Relaxed structures: CoNi3Si8

In CoNi3Si8, one Ni atom in 6 was replaced by Al, Mn or Au. All runs used one cell of 24 atoms, in which the atoms and the lattice relaxed.

Al substituting for Ni in CoNi3Si8 (Pm-3m), 1 in 6, relaxed in PBEsol (VASP):
{"group": "I-42m", "cell": {"a": 7.727, "c": 10.743}, "sites": [["Al", "2a", 0, 0, 0], ["Co", "4c", 0, 0.5, 0], ["Ni", "2b", 0, 0, 0.5], ["Ni", "8i", 0.2384, 0.2384, 0.246], ["Si", "16j", 0.0067, 0.2502, 0.6232], ["Si", "16j", 0.0127, 0.2645, 0.8703]]}

Mn substituting for Ni in CoNi3Si8 (Pm-3m), 1 in 6, relaxed in PBEsol (VASP):
{"group": "I4/mmm", "cell": {"a": 7.577, "c": 10.688}, "sites": [["Co", "4c", 0, 0.5, 0], ["Mn", "2b", 0, 0, 0.5], ["Ni", "2a", 0, 0, 0], ["Ni", "8f", 0.25, 0.25, 0.25], ["Si", "16n", 0, 0.2491, 0.3778], ["Si", "16n", 0, 0.2536, 0.1249]]}

Au substituting for Ni in CoNi3Si8 (Pm-3m), 1 in 6, relaxed in PBEsol (VASP):
{"group": "I4/mmm", "cell": {"a": 7.729, "c": 10.748}, "sites": [["Au", "2b", 0, 0, 0.5], ["Co", "4c", 0, 0.5, 0], ["Ni", "2a", 0, 0, 0], ["Ni", "8f", 0.25, 0.25, 0.25], ["Si", "16n", 0, 0.2499, 0.1233], ["Si", "16n", 0, 0.2662, 0.3692]]}
